Hexagonal Ta2Fe3Ga from first principles

Ta2Fe3Ga was derived from Zr2Fe3Ga (P63/mmc) by replacing Zr by Ta.

Method
The geometry is from PBE (VASP, 450 eV cutoff) under symmetry constraints. Single-point runs followed with revTPSS (VASP). Values from the machine-learned potential PET-OMat-S follow a separate relaxation.

Computing times, on virtual CPUs of a shared server
Method | k-points | Work | Runs | Total CPU time
PBE (VASP) | 7×7×4 | 6 cells of 12 atoms, relaxed | 33 | 5.4 h
revTPSS (VASP) | 7×7×4 | 6 cells of 12 atoms, fixed geometry | 6 | 7.8 h
PET-OMat-S | n/a | 6 cells of 12 atoms, relaxed, some with phonons and elastic constants | 109 | 0.8 min
This crystal was computed as one of a series. A total includes any relaxation, mostly from another method's geometry, and further runs for band edges, spin states, other properties or references, whose cells and meshes can differ.

The density of states is a broadened average over interpolated bands, and can be 20% or more from the value at the Fermi level itself. Bulk Ta2Fe3Ga was computed with parallel spins. At its relaxed geometry under PBE, one antiparallel start ends about 165 meV per magnetic atom higher, and no other order was tried.

Structure
The crystal is hexagonal, P63/mmc (No. 194), with a = 4.863 Å, c = 7.979 Å. Its sites are Fe 6h (0.3466, 0.1733, 1/4); Ga 2a (0, 0, 0); Ta 4f (1/3, 2/3, 0.065).

Stability
At 0 K, PET-OMat-S finds no imaginary vibration in a supercell of 48 atoms.

Properties
Property | PBE | PET-OMat-S | revTPSS
Formation energy (eV/atom) | −0.275 | −0.270 | n/a
Spin moment per atom (μB) | 0.75 | n/a | 0.79
Volume per atom (Å³) | 13.62 | 13.58 | n/a
Bulk modulus (GPa) | n/a | 193 | n/a
Density of states within 0.4 eV of E_F (states/eV per atom) | 0.84 | n/a | 0.77

It has no band gap in PBE, and the states at the Fermi level are mainly Fe d and Ta d.

Experiment
The measured lattice constant a is 4.887 Å (Heletta et al., 2019; one of 2 reports), while PBE gives 4.863 Å. The measured lattice constant c is 7.956 Å (Heletta et al., 2019; one of 2 reports), while PBE gives 7.979 Å. The measured volume per atom is 13.71 Å³ (Heletta et al., 2019), while PBE gives 13.62 Å³.